Relaxed structures: Hf3S5Se

Biaxial strain was applied to a sheet of Hf3S5Se in its plane. Positive strain is tensile. Only the atoms relaxed in the strained cells.

A sheet of Hf3S5Se, relaxed in PBEsol (VASP):
9
Lattice="6.2504 0 0 -3.1252 5.413 0 0 0 16.0695" pbc="T T F"
S 4.183 0 6.511
S 1.034 1.791 6.511
S -2.091 3.622 6.511
Hf 2.102 0 7.938
Hf -1.051 1.82 7.938
Hf 2.074 3.593 7.938
S 3.125 1.804 9.378
S 0 3.609 9.378
Se 0 0 9.569

A sheet of Hf3S5Se, relaxed in RPBE (GPAW):
9
Lattice="6.4148 0 0 -3.2074 5.5553 0 0 0 16.0695" pbc="T T F"
S 4.293 0 6.505
S 1.061 1.837 6.505
S -2.147 3.718 6.505
Hf 2.157 0 7.938
Hf -1.078 1.868 7.938
Hf 2.129 3.687 7.938
S 3.207 1.852 9.382
S 0 3.704 9.382
Se 0 0 9.582

A sheet of Hf3S5Se, relaxed in r2SCAN (GPAW):
9
Lattice="6.3482 0 0 -3.1741 5.4977 0 0 0 16.0695" pbc="T T F"
S 4.248 0 6.521
S 1.05 1.819 6.521
S -2.124 3.679 6.521
Hf 2.134 0 7.939
Hf -1.067 1.848 7.939
Hf 2.107 3.649 7.939
S 3.174 1.833 9.367
S 0 3.665 9.367
Se 0 0 9.556

A sheet of Hf3S5Se, relaxed in rev-vdW-DF2 (CP2K):
9
Lattice="6.3044 0 0 -3.1522 5.4598 0 0 0 16.0695" pbc="T T F"
S 4.219 0 6.507
S 1.043 1.806 6.507
S -2.109 3.654 6.507
Hf 2.119 0 7.937
Hf -1.06 1.835 7.937
Hf 2.093 3.625 7.937
S 3.152 1.82 9.378
S 0 3.64 9.378
Se 0 0 9.584

A sheet of Hf3S5Se, -0.75% biaxial strain in its plane, relaxed in PBEsol (VASP):
9
Lattice="6.2036 0 0 -3.1018 5.3724 0 0 0 16.0695" pbc="T T F"
S 4.15 0 6.498
S 1.027 1.778 6.498
S -2.075 3.594 6.498
Hf 2.085 0 7.938
Hf -1.043 1.806 7.938
Hf 2.059 3.567 7.938
S 3.102 1.791 9.39
S 0 3.582 9.39
Se 0 0 9.582

A sheet of Hf3S5Se, -0.75% biaxial strain in its plane, relaxed in RPBE (GPAW):
9
Lattice="6.3669 0 0 -3.1834 5.5139 0 0 0 16.0695" pbc="T T F"
S 4.26 0 6.492
S 1.053 1.824 6.492
S -2.13 3.69 6.492
Hf 2.14 0 7.938
Hf -1.07 1.853 7.938
Hf 2.114 3.661 7.938
S 3.183 1.838 9.394
S 0 3.676 9.394
Se 0 0 9.594

A sheet of Hf3S5Se, +0.75% biaxial strain in its plane, relaxed in PBEsol (VASP):
9
Lattice="6.2973 0 0 -3.1487 5.4536 0 0 0 16.0695" pbc="T T F"
S 4.215 0 6.523
S 1.041 1.803 6.523
S -2.107 3.65 6.523
Hf 2.119 0 7.938
Hf -1.059 1.835 7.938
Hf 2.089 3.619 7.938
S 3.149 1.818 9.365
S 0 3.636 9.365
Se 0 0 9.557

A sheet of Hf3S5Se, +0.75% biaxial strain in its plane, relaxed in RPBE (GPAW):
9
Lattice="6.4631 0 0 -3.2316 5.5972 0 0 0 16.0695" pbc="T T F"
S 4.327 0 6.517
S 1.068 1.85 6.517
S -2.163 3.747 6.517
Hf 2.174 0 7.937
Hf -1.087 1.883 7.937
Hf 2.144 3.714 7.937
S 3.232 1.866 9.369
S 0 3.731 9.369
Se 0 0 9.569

A sheet of Hf3S5Se, +1.5% biaxial strain in its plane, relaxed in PBEsol (VASP):
9
Lattice="6.3442 0 0 -3.1721 5.4942 0 0 0 16.0695" pbc="T T F"
S 4.247 0 6.536
S 1.049 1.816 6.536
S -2.124 3.678 6.536
Hf 2.135 0 7.938
Hf -1.068 1.849 7.938
Hf 2.104 3.645 7.938
S 3.172 1.831 9.353
S 0 3.663 9.353
Se 0 0 9.545

A sheet of Hf3S5Se, +1.5% biaxial strain in its plane, relaxed in RPBE (GPAW):
9
Lattice="6.5112 0 0 -3.2556 5.6389 0 0 0 16.0695" pbc="T T F"
S 4.36 0 6.53
S 1.076 1.863 6.53
S -2.18 3.776 6.53
Hf 2.191 0 7.937
Hf -1.096 1.898 7.937
Hf 2.16 3.741 7.937
S 3.256 1.88 9.356
S 0 3.759 9.356
Se 0 0 9.557

A sheet of Hf3S5Se, +1.5% biaxial strain in its plane, relaxed in r2SCAN (GPAW):
9
Lattice="6.4434 0 0 -3.2217 5.5801 0 0 0 16.0695" pbc="T T F"
S 4.313 0 6.546
S 1.065 1.845 6.546
S -2.157 3.735 6.546
Hf 2.168 0 7.939
Hf -1.084 1.878 7.939
Hf 2.138 3.702 7.939
S 3.222 1.86 9.342
S 0 3.72 9.342
Se 0 0 9.532

A sheet of Hf3S5Se, +1.5% biaxial strain in its plane, relaxed in rev-vdW-DF2 (CP2K):
9
Lattice="6.3991 0 0 -3.1995 5.5418 0 0 0 16.0695" pbc="T T F"
S 4.284 0 6.532
S 1.058 1.832 6.532
S -2.142 3.71 6.532
Hf 2.152 0 7.936
Hf -1.076 1.864 7.936
Hf 2.123 3.678 7.936
S 3.2 1.847 9.354
S 0 3.695 9.354
Se 0 0 9.561
